Crystal record: IrCu5Al (R3m)

IrCu5Al was built from NiCu5Al (R3m; itself made from Cu by substitution) by replacing Ni by Pt, then replacing Pt by Ir.

Structure relaxed by r2SCAN in our DFT code. Relaxed separately: the hybrid HSE06 (our DFT code) and the machine-learned potential PET-OMAD-S.

Computing times, on virtual CPUs of a shared AMD EPYC server
Method | k-points | One run
r2SCAN (our DFT code) | 14×14×14 | 3.4 min on 1 CPU
r2SCAN (VASP) | 14×14×14 | not given
r2SCAN (our DFT code, second run) | 14×14×14 | 2.4 min on 1 CPU
HSE06 (our DFT code) | 11×11×11 | 54 s on 16 CPUs
PET-OMAD-S | n/a | under 1 s on 1 CPU
One run is the wall time to compute the 7-atom cell from scratch, at fixed geometry with those k-points, plus any analysis of its bands, orbitals and charges, which differs between methods.

HSE06 tends to make a metal's bands too wide and its moments too large, so a GGA is often nearer to measurement. The density of states is a broadened average over interpolated bands, and can be 20% or more from the value at the Fermi level itself.

The crystal is trigonal (R3m). Its primitive cell in extended XYZ format, in Å:
7
Lattice="0.2365 -2.2763 1.3213 -0.2365 2.2763 1.3213 -14.2901 -2.2515 -1.3213" pbc="T T T"
Al -8.196 -1.618 1.321
Ir -4.146 0.336 1.321
Cu -14.245 -2.247 1.321
Cu -1.854 -0.96 1.321
Cu -6.226 -0.647 0
Cu -10.163 -2.59 0
Cu -12.331 -1.281 0

At 0 K, PET-OMAD-S finds no imaginary vibration at the zone centre.

Property | r2SCAN | HSE06 | PET-OMAD-S
Formation energy (eV/atom) | 0.004 | 0.001 | 0.006
Volume per atom (Å³) | 12.48 | 12.80 | 12.37
Bulk modulus (GPa) | n/a | n/a | 165
Density of states at E_F (states/eV per atom) | 0.43 | 0.31 | n/a

It has no band gap in r2SCAN, and the states at the Fermi level are mainly Ir d and Cu d. It has none in HSE06 either. With 19×19×19 k-points in place of 14×14×14, r2SCAN gives a density of states at E_F of 0.47 states/eV per atom.